Relaxed structures: C8H6I4

Hydrostatic pressure was applied to C8H6I4. The atoms and the lattice relaxed at each pressure.

C8H6I4 (P-1), relaxed in HSE06+D3(BJ) (our DFT code):
{"group": "P-1", "cell": {"a": 4.395, "b": 7.643, "c": 9.183, "alpha": 73.54, "beta": 83.54, "gamma": 84.65}, "sites": [["C", "2i", 0.0098, 0.6979, 0.6357], ["C", "2i", 0.262, 0.5944, 0.5698], ["C", "2i", 0.3716, 0.6643, 0.4176], ["C", "2i", 0.3959, 0.4275, 0.6516], ["H", "2i", 0.1273, 0.2131, 0.4504], ["H", "2i", 0.1348, 0.388, 0.2737], ["H", "2i", 0.2693, 0.7934, 0.353], ["I", "2i", 0.1766, 0.8837, 0.7444], ["I", "2i", 0.2473, 0.3081, 0.8799]]}

C8H6I4 (P-1), relaxed in LDA (CP2K):
{"group": "P-1", "cell": {"a": 4.328, "b": 7.497, "c": 9.055, "alpha": 74.41, "beta": 83.38, "gamma": 84.86}, "sites": [["C", "2i", 0.0092, 0.3045, 0.3647], ["C", "2i", 0.2511, 0.594, 0.5697], ["C", "2i", 0.3699, 0.666, 0.4171], ["C", "2i", 0.3883, 0.426, 0.6509], ["H", "2i", 0.1495, 0.2131, 0.4515], ["H", "2i", 0.1559, 0.3922, 0.2716], ["H", "2i", 0.2654, 0.7976, 0.3518], ["I", "2i", 0.1572, 0.8914, 0.7492], ["I", "2i", 0.2226, 0.3036, 0.8825]]}

C8H6I4 (P-1), at 1.5 GPa, relaxed in r2SCAN+D3(BJ) (our DFT code):
{"group": "P-1", "cell": {"a": 4.235, "b": 7.527, "c": 9.043, "alpha": 73.12, "beta": 84.19, "gamma": 86.08}, "sites": [["C", "2i", 0.0015, 0.6961, 0.6387], ["C", "2i", 0.2573, 0.5935, 0.5713], ["C", "2i", 0.3641, 0.6653, 0.4151], ["C", "2i", 0.399, 0.426, 0.6552], ["H", "2i", 0.1421, 0.3908, 0.2646], ["H", "2i", 0.1446, 0.215, 0.4473], ["H", "2i", 0.2554, 0.7945, 0.3491], ["I", "2i", 0.1931, 0.8914, 0.7419], ["I", "2i", 0.2523, 0.3042, 0.8897]]}

C8H6I4 (P-1), at 1.5 GPa, relaxed in rVV10 (our DFT code):
{"group": "P-1", "cell": {"a": 4.212, "b": 7.527, "c": 9.068, "alpha": 73.46, "beta": 84.44, "gamma": 85.3}, "sites": [["C", "2i", 0.0016, 0.2967, 0.3628], ["C", "2i", 0.2562, 0.5977, 0.5708], ["C", "2i", 0.3652, 0.6678, 0.4148], ["C", "2i", 0.3977, 0.4277, 0.6548], ["H", "2i", 0.1448, 0.202, 0.4494], ["H", "2i", 0.1514, 0.382, 0.2684], ["H", "2i", 0.2568, 0.799, 0.3484], ["I", "2i", 0.1927, 0.8941, 0.7505], ["I", "2i", 0.2468, 0.3063, 0.8904]]}

C8H6I4 (P-1), at 1.5 GPa, relaxed in HSE06+D3(BJ) (our DFT code):
{"group": "P-1", "cell": {"a": 4.194, "b": 7.444, "c": 8.973, "alpha": 73.31, "beta": 84.35, "gamma": 85.8}, "sites": [["C", "2i", 0.0019, 0.7013, 0.6401], ["C", "2i", 0.2581, 0.5963, 0.5717], ["C", "2i", 0.3638, 0.6671, 0.415], ["C", "2i", 0.3997, 0.4267, 0.656], ["H", "2i", 0.145, 0.3873, 0.2647], ["H", "2i", 0.1458, 0.2086, 0.4467], ["H", "2i", 0.2545, 0.798, 0.3484], ["I", "2i", 0.1914, 0.8929, 0.7466], ["I", "2i", 0.2535, 0.306, 0.8903]]}

C8H6I4 (P-1), at 1.5 GPa, relaxed in LDA (CP2K):
{"group": "P-1", "cell": {"a": 4.123, "b": 7.359, "c": 8.924, "alpha": 73.68, "beta": 84.74, "gamma": 85.6}, "sites": [["C", "2i", 0.0122, 0.2964, 0.3648], ["C", "2i", 0.2499, 0.5983, 0.5695], ["C", "2i", 0.3648, 0.6697, 0.4135], ["C", "2i", 0.3923, 0.4268, 0.6542], ["H", "2i", 0.1584, 0.1993, 0.4532], ["H", "2i", 0.1671, 0.385, 0.2703], ["H", "2i", 0.2549, 0.8038, 0.3453], ["I", "2i", 0.1827, 0.895, 0.7525], ["I", "2i", 0.2287, 0.3056, 0.8902]]}

C8H6I4 (P-1), at 3 GPa, relaxed in r2SCAN+D3(BJ) (our DFT code):
{"group": "P-1", "cell": {"a": 4.118, "b": 7.409, "c": 8.906, "alpha": 72.64, "beta": 84.52, "gamma": 86.91}, "sites": [["C", "2i", 0.0034, 0.303, 0.3587], ["C", "2i", 0.2546, 0.594, 0.5724], ["C", "2i", 0.3594, 0.6669, 0.4129], ["C", "2i", 0.4008, 0.425, 0.6584], ["H", "2i", 0.1473, 0.3916, 0.258], ["H", "2i", 0.1566, 0.214, 0.4453], ["H", "2i", 0.2459, 0.7969, 0.345], ["I", "2i", 0.204, 0.8974, 0.7401], ["I", "2i", 0.2536, 0.3014, 0.8973]]}

C8H6I4 (P-1), at 3 GPa, relaxed in rVV10 (our DFT code):
{"group": "P-1", "cell": {"a": 4.103, "b": 7.404, "c": 8.972, "alpha": 73.22, "beta": 84.82, "gamma": 85.95}, "sites": [["C", "2i", 0.006, 0.2934, 0.362], ["C", "2i", 0.2538, 0.5995, 0.5709], ["C", "2i", 0.3613, 0.6695, 0.4127], ["C", "2i", 0.3992, 0.428, 0.6569], ["H", "2i", 0.1532, 0.1969, 0.4494], ["H", "2i", 0.1591, 0.3802, 0.2659], ["H", "2i", 0.2489, 0.8015, 0.3445], ["I", "2i", 0.2024, 0.8985, 0.7512], ["I", "2i", 0.2483, 0.307, 0.8954]]}

C8H6I4 (P-1), at 3 GPa, relaxed in HSE06+D3(BJ) (our DFT code):
{"group": "P-1", "cell": {"a": 4.076, "b": 7.332, "c": 8.844, "alpha": 73.06, "beta": 84.69, "gamma": 86.55}, "sites": [["C", "2i", 0.0036, 0.2971, 0.3576], ["C", "2i", 0.2551, 0.5971, 0.5725], ["C", "2i", 0.3591, 0.6684, 0.413], ["C", "2i", 0.4012, 0.4264, 0.6588], ["H", "2i", 0.1517, 0.3871, 0.259], ["H", "2i", 0.1578, 0.2067, 0.445], ["H", "2i", 0.2451, 0.7999, 0.3448], ["I", "2i", 0.2012, 0.8987, 0.7459], ["I", "2i", 0.254, 0.3047, 0.8969]]}

C8H6I4 (P-1), at 3 GPa, relaxed in LDA (CP2K):
{"group": "P-1", "cell": {"a": 4.012, "b": 7.247, "c": 8.847, "alpha": 73.29, "beta": 85.19, "gamma": 86.29}, "sites": [["C", "2i", 0.0153, 0.2933, 0.3638], ["C", "2i", 0.2483, 0.6001, 0.5697], ["C", "2i", 0.3601, 0.6714, 0.4114], ["C", "2i", 0.3954, 0.4271, 0.6565], ["H", "2i", 0.1662, 0.1941, 0.4527], ["H", "2i", 0.1731, 0.3835, 0.2672], ["H", "2i", 0.2454, 0.8063, 0.3415], ["I", "2i", 0.1961, 0.8986, 0.7532], ["I", "2i", 0.2335, 0.3062, 0.8955]]}

C8H6I4 (P-1), at 4.5 GPa, relaxed in r2SCAN+D3(BJ) (our DFT code):
{"group": "P-1", "cell": {"a": 4.037, "b": 7.328, "c": 8.811, "alpha": 72.06, "beta": 84.69, "gamma": 87.56}, "sites": [["C", "2i", 0.0074, 0.3032, 0.3572], ["C", "2i", 0.252, 0.5939, 0.5728], ["C", "2i", 0.3563, 0.6682, 0.4108], ["C", "2i", 0.4011, 0.4237, 0.6609], ["H", "2i", 0.1515, 0.3932, 0.2533], ["H", "2i", 0.1655, 0.2139, 0.4443], ["H", "2i", 0.2394, 0.7988, 0.3413], ["I", "2i", 0.2124, 0.9007, 0.7375], ["I", "2i", 0.2506, 0.298, 0.9029]]}

C8H6I4 (P-1), at 4.5 GPa, relaxed in rVV10 (our DFT code):
{"group": "P-1", "cell": {"a": 4.028, "b": 7.329, "c": 8.855, "alpha": 73.09, "beta": 84.97, "gamma": 86.71}, "sites": [["C", "2i", 0.0094, 0.2939, 0.3595], ["C", "2i", 0.2518, 0.5993, 0.572], ["C", "2i", 0.357, 0.6693, 0.4111], ["C", "2i", 0.4013, 0.428, 0.6595], ["H", "2i", 0.1607, 0.3818, 0.2595], ["H", "2i", 0.1631, 0.1992, 0.4471], ["H", "2i", 0.2404, 0.8009, 0.3417], ["I", "2i", 0.2099, 0.9045, 0.7482], ["I", "2i", 0.251, 0.3059, 0.9012]]}

C8H6I4 (P-1), at 4.5 GPa, relaxed in HSE06+D3(BJ) (our DFT code):
{"group": "P-1", "cell": {"a": 3.993, "b": 7.251, "c": 8.761, "alpha": 72.42, "beta": 84.88, "gamma": 87.24}, "sites": [["C", "2i", 0.0076, 0.2969, 0.3569], ["C", "2i", 0.2525, 0.5972, 0.5726], ["C", "2i", 0.3562, 0.6698, 0.4107], ["C", "2i", 0.4013, 0.4252, 0.6611], ["H", "2i", 0.157, 0.3885, 0.2554], ["H", "2i", 0.1659, 0.2056, 0.445], ["H", "2i", 0.2389, 0.8019, 0.3407], ["I", "2i", 0.2103, 0.9012, 0.7435], ["I", "2i", 0.2504, 0.3017, 0.902]]}

C8H6I4 (P-1), at 4.5 GPa, relaxed in LDA (CP2K):
{"group": "P-1", "cell": {"a": 3.932, "b": 7.141, "c": 8.803, "alpha": 73.02, "beta": 85.64, "gamma": 86.59}, "sites": [["C", "2i", 0.0179, 0.2877, 0.3657], ["C", "2i", 0.2467, 0.603, 0.5684], ["C", "2i", 0.3581, 0.6735, 0.4091], ["C", "2i", 0.3957, 0.4281, 0.6574], ["H", "2i", 0.1679, 0.1841, 0.4556], ["H", "2i", 0.1823, 0.3788, 0.27], ["H", "2i", 0.2405, 0.8094, 0.3372], ["I", "2i", 0.2048, 0.8992, 0.7562], ["I", "2i", 0.2328, 0.3091, 0.8977]]}

C8H6I4 (P-1), at 6 GPa, relaxed in r2SCAN+D3(BJ) (our DFT code):
{"group": "P-1", "cell": {"a": 3.978, "b": 7.277, "c": 8.692, "alpha": 71.64, "beta": 84.82, "gamma": 88.33}, "sites": [["C", "2i", 0.0101, 0.3056, 0.3544], ["C", "2i", 0.2502, 0.5926, 0.574], ["C", "2i", 0.3533, 0.6684, 0.4091], ["C", "2i", 0.4018, 0.4223, 0.6637], ["H", "2i", 0.151, 0.3966, 0.246], ["H", "2i", 0.1747, 0.2187, 0.4418], ["H", "2i", 0.2331, 0.7986, 0.3383], ["I", "2i", 0.2199, 0.9058, 0.732], ["I", "2i", 0.2489, 0.2937, 0.9094]]}

C8H6I4 (P-1), at 6 GPa, relaxed in rVV10 (our DFT code):
{"group": "P-1", "cell": {"a": 3.978, "b": 7.267, "c": 8.762, "alpha": 72.5, "beta": 84.97, "gamma": 87.58}, "sites": [["C", "2i", 0.0114, 0.2967, 0.3571], ["C", "2i", 0.2501, 0.5978, 0.5729], ["C", "2i", 0.353, 0.6691, 0.4092], ["C", "2i", 0.4032, 0.4268, 0.6622], ["H", "2i", 0.159, 0.3863, 0.2524], ["H", "2i", 0.1713, 0.2041, 0.4447], ["H", "2i", 0.232, 0.7999, 0.3381], ["I", "2i", 0.2188, 0.9088, 0.7423], ["I", "2i", 0.2524, 0.3019, 0.9075]]}

C8H6I4 (P-1), at 6 GPa, relaxed in HSE06+D3(BJ) (our DFT code):
{"group": "P-1", "cell": {"a": 3.936, "b": 7.213, "c": 8.637, "alpha": 71.79, "beta": 84.98, "gamma": 88.18}, "sites": [["C", "2i", 0.0101, 0.3012, 0.3536], ["C", "2i", 0.2506, 0.5948, 0.574], ["C", "2i", 0.3529, 0.6697, 0.4089], ["C", "2i", 0.4022, 0.4231, 0.6643], ["H", "2i", 0.1543, 0.3939, 0.2463], ["H", "2i", 0.1766, 0.2135, 0.4417], ["H", "2i", 0.232, 0.8012, 0.3374], ["I", "2i", 0.2192, 0.9065, 0.7357], ["I", "2i", 0.2484, 0.2954, 0.9094]]}

C8H6I4 (P-1), at 6 GPa, relaxed in LDA (CP2K):
{"group": "P-1", "cell": {"a": 3.895, "b": 7.173, "c": 8.581, "alpha": 72.22, "beta": 85.17, "gamma": 88.52}, "sites": [["C", "2i", 0.0179, 0.3023, 0.3551], ["C", "2i", 0.2457, 0.5953, 0.5735], ["C", "2i", 0.3508, 0.669, 0.4076], ["C", "2i", 0.4013, 0.4249, 0.6639], ["H", "2i", 0.1619, 0.3946, 0.2446], ["H", "2i", 0.1882, 0.2125, 0.4435], ["H", "2i", 0.2262, 0.8009, 0.3347], ["I", "2i", 0.2197, 0.9127, 0.7359], ["I", "2i", 0.2373, 0.2959, 0.912]]}
